Relaxed structures: Mg2V2IBr7

In Mg2V2IBr7, every V atom was replaced by Nb or Ta. Each began in the structure of Mg2V2IBr7, and the atoms and the lattice relaxed within its symmetry.

Mg2V2IBr7 (Cm), spin-polarized, not the ground state, relaxed in BEEF-vdW (VASP):
{"group": "Cm", "cell": {"a": 13.364, "b": 7.863, "c": 9.494, "beta": 134.4}, "sites": [["Br", "2a", 0.2193, 0.5, 0.6661], ["Br", "2a", 0.2208, 0, 0.6642], ["Br", "2a", 0.2768, 0.5, 0.3362], ["Br", "4b", 0.0249, 0.2496, 0.8292], ["Br", "4b", 0.4731, 0.2508, 0.1705], ["I", "2a", 0.2949, 0, 0.3367], ["Mg", "2a", 0.4945, 0.5, 0.9944], ["Mg", "2a", 0.4986, 0, 0.9994], ["V", "4b", 0.2496, 0.2522, 0.5017]]}

Mg2Nb2IBr7 (Cm), relaxed in rVV10 (our DFT code):
{"group": "Cm", "cell": {"a": 12.797, "b": 7.329, "c": 9.258, "beta": 131.0}, "sites": [["Br", "2a", 0.0151, 0.5, 0.3049], ["Br", "2a", 0.0593, 0, 0.3518], ["Br", "2a", 0.4321, 0, 0.6424], ["Br", "4b", 0.2014, 0.2618, 0.1679], ["Br", "4b", 0.3001, 0.2622, 0.8362], ["I", "2a", 0.495, 0.5, 0.6908], ["Mg", "2a", 0.0115, 0, 0.0276], ["Mg", "2a", 0.4898, 0, 0.9771], ["Nb", "4b", 0.2471, 0.3089, 0.4985]]}

Mg2Nb2IBr7 (Cm), relaxed in BEEF-vdW (VASP):
{"group": "Cm", "cell": {"a": 13.662, "b": 7.38, "c": 9.583, "beta": 133.11}, "sites": [["Br", "2a", 0.0262, 0.5, 0.3093], ["Br", "2a", 0.0667, 0, 0.3521], ["Br", "2a", 0.4262, 0, 0.6441], ["Br", "4b", 0.1926, 0.2615, 0.1679], ["Br", "4b", 0.307, 0.2617, 0.8345], ["I", "2a", 0.4859, 0.5, 0.6882], ["Mg", "2a", 0.0099, 0, 0.0275], ["Mg", "2a", 0.4892, 0, 0.9758], ["Nb", "4b", 0.2484, 0.3119, 0.4991]]}

Mg2Nb2IBr7 (Cm), relaxed in HSE06+D3(BJ) (our DFT code):
{"group": "Cm", "cell": {"a": 12.689, "b": 7.168, "c": 9.043, "beta": 132.87}, "sites": [["Br", "2a", 0.0234, 0.5, 0.3263], ["Br", "2a", 0.0594, 0, 0.347], ["Br", "2a", 0.433, 0, 0.6465], ["Br", "4b", 0.2009, 0.2581, 0.1632], ["Br", "4b", 0.2992, 0.2575, 0.8398], ["I", "2a", 0.4891, 0.5, 0.6754], ["Mg", "2a", 0.005, 0, 0.0125], ["Mg", "2a", 0.4944, 0, 0.9888], ["Nb", "4b", 0.2477, 0.3067, 0.4988]]}

Mg2Ta2IBr7 (Cm), relaxed in rVV10 (our DFT code):
{"group": "Cm", "cell": {"a": 12.536, "b": 7.286, "c": 9.205, "beta": 129.41}, "sites": [["Br", "2a", 0.0109, 0, 0.2951], ["Br", "2a", 0.0614, 0.5, 0.3572], ["Br", "2a", 0.4867, 0, 0.7072], ["Br", "4b", 0.2025, 0.2371, 0.171], ["Br", "4b", 0.2944, 0.2382, 0.8264], ["I", "2a", 0.4502, 0.5, 0.6397], ["Mg", "2a", 0.0094, 0.5, 0.027], ["Mg", "2a", 0.4882, 0.5, 0.9813], ["Ta", "4b", 0.2498, 0.1851, 0.4989]]}

Mg2Ta2IBr7 (Cm), relaxed in BEEF-vdW (VASP):
{"group": "Cm", "cell": {"a": 13.427, "b": 7.337, "c": 9.521, "beta": 131.55}, "sites": [["Br", "2a", 0.0203, 0, 0.2973], ["Br", "2a", 0.0685, 0.5, 0.3556], ["Br", "2a", 0.4797, 0, 0.7109], ["Br", "4b", 0.1936, 0.236, 0.1716], ["Br", "4b", 0.3021, 0.2374, 0.8241], ["I", "2a", 0.4421, 0.5, 0.6387], ["Mg", "2a", 0.0094, 0.5, 0.0284], ["Mg", "2a", 0.4872, 0.5, 0.9796], ["Ta", "4b", 0.2507, 0.1808, 0.499]]}

Mg2Ta2IBr7 (Cm), relaxed in HSE06+D3(BJ) (our DFT code):
{"group": "Cm", "cell": {"a": 12.251, "b": 7.092, "c": 8.964, "beta": 129.18}, "sites": [["Br", "2a", 0.0072, 0, 0.2882], ["Br", "2a", 0.0624, 0.5, 0.3609], ["Br", "2a", 0.4904, 0, 0.7171], ["Br", "4b", 0.2023, 0.2366, 0.17], ["Br", "4b", 0.2945, 0.2381, 0.8267], ["I", "2a", 0.4494, 0.5, 0.6352], ["Mg", "2a", 0.0094, 0.5, 0.0293], ["Mg", "2a", 0.4882, 0.5, 0.979], ["Ta", "4b", 0.2498, 0.1814, 0.4986]]}

Mg2Ta2IBr7 (Cm), held on the lattice of Mg2V2IBr7, relaxed in r2SCAN+D3(BJ) (our DFT code):
{"group": "Cm", "cell": {"a": 12.723, "b": 7.696, "c": 9.168, "beta": 133.57}, "sites": [["Br", "2a", 0.2076, 0.5, 0.6922], ["Br", "2a", 0.2155, 0, 0.6544], ["Br", "2a", 0.2905, 0.5, 0.3082], ["Br", "4b", 0.0301, 0.2376, 0.83], ["Br", "4b", 0.4693, 0.2378, 0.1723], ["I", "2a", 0.298, 0, 0.3498], ["Mg", "2a", 0.4901, 0, 0.9829], ["Mg", "2a", 0.4985, 0.5, 0.0065], ["Ta", "4b", 0.2504, 0.3196, 0.5007]]}

Mg2Ta2IBr7 (Cm), held on the lattice of Mg2V2IBr7, relaxed in rVV10 (our DFT code):
{"group": "Cm", "cell": {"a": 12.549, "b": 7.79, "c": 9.156, "beta": 132.85}, "sites": [["Br", "2a", 0.2099, 0, 0.6524], ["Br", "2a", 0.2106, 0.5, 0.7041], ["Br", "2a", 0.2866, 0.5, 0.2953], ["Br", "4b", 0.0326, 0.2342, 0.8289], ["Br", "4b", 0.4671, 0.2351, 0.1731], ["I", "2a", 0.3033, 0, 0.3524], ["Mg", "2a", 0.0024, 0, 0.0154], ["Mg", "2a", 0.4867, 0, 0.9747], ["Ta", "4b", 0.2505, 0.3203, 0.5009]]}

Mg2Ta2IBr7 (Cm), held on the lattice of Mg2V2IBr7, relaxed in BEEF-vdW (VASP):
{"group": "Cm", "cell": {"a": 13.364, "b": 7.863, "c": 9.497, "beta": 134.41}, "sites": [["Br", "2a", 0.2152, 0, 0.6534], ["Br", "2a", 0.2249, 0.5, 0.7147], ["Br", "2a", 0.2644, 0.5, 0.2712], ["Br", "4b", 0.0203, 0.2289, 0.8254], ["Br", "4b", 0.4806, 0.2315, 0.1805], ["I", "2a", 0.3006, 0, 0.3548], ["Mg", "2a", 0.0089, 0, 0.0277], ["Mg", "2a", 0.4791, 0, 0.9653], ["Ta", "4b", 0.2526, 0.3314, 0.5006]]}

Mg2Ta2IBr7 (Cm), held on the lattice of Mg2V2IBr7, relaxed in HSE06+D3(BJ) (our DFT code):
{"group": "Cm", "cell": {"a": 12.391, "b": 7.622, "c": 9.008, "beta": 133.12}, "sites": [["Br", "2a", 0.1997, 0.5, 0.6838], ["Br", "2a", 0.2149, 0, 0.6553], ["Br", "2a", 0.2999, 0.5, 0.3196], ["Br", "4b", 0.0353, 0.2408, 0.8322], ["Br", "4b", 0.4649, 0.2399, 0.17], ["I", "2a", 0.2966, 0, 0.3474], ["Mg", "2a", 0.4936, 0.5, 0.9967], ["Mg", "2a", 0.494, 0, 0.9901], ["Ta", "4b", 0.2505, 0.3172, 0.5014]]}
